Relaxed structures: Sn2GeSi

A uniaxial stress strained Sn2GeSi along [11-20]. Positive strain is tensile. The atoms and the rest of the lattice relaxed, so that the only stress is the imposed one.

Sn2GeSi (R3m), -1.2% uniaxial strain along [11-20], relaxed in PBE (GPAW):
{"group": "Cm", "cell": {"a": 7.5, "b": 4.258, "c": 7.651, "beta": 109.25}, "sites": [["Ge", "2a", 0.1188, 0.5, 0.858], ["Si", "2a", 0.2544, 0, 0.7621], ["Sn", "2a", 0.1323, 0, 0.4002], ["Sn", "2a", 0.2445, 0.5, 0.2297]]}

Sn2GeSi (R3m), +1.2% uniaxial strain along [11-20], relaxed in PBE (GPAW):
{"group": "Cm", "cell": {"a": 7.429, "b": 4.362, "c": 7.601, "beta": 108.83}, "sites": [["Ge", "2a", 0.3802, 0, 0.1423], ["Si", "2a", 0.2462, 0.5, 0.2376], ["Sn", "2a", 0.2576, 0, 0.769], ["Sn", "2a", 0.366, 0.5, 0.6011]]}

Sn2GeSi (R3m), +2.4% uniaxial strain along [11-20], relaxed in PBE (GPAW):
{"group": "Cm", "cell": {"a": 7.394, "b": 4.413, "c": 7.574, "beta": 108.61}, "sites": [["Ge", "2a", 0.3797, 0, 0.1426], ["Si", "2a", 0.2465, 0.5, 0.2373], ["Sn", "2a", 0.2586, 0, 0.7684], ["Sn", "2a", 0.3652, 0.5, 0.6017]]}

Sn2GeSi (R3m), +2.4% uniaxial strain along [11-20], other dimensions held, relaxed in PBE (GPAW):
{"group": "Cm", "cell": {"a": 7.465, "b": 4.413, "c": 7.626, "beta": 109.04}, "sites": [["Ge", "2a", 0.3799, 0, 0.1422], ["Si", "2a", 0.2464, 0.5, 0.2378], ["Sn", "2a", 0.258, 0, 0.768], ["Sn", "2a", 0.3657, 0.5, 0.6021]]}
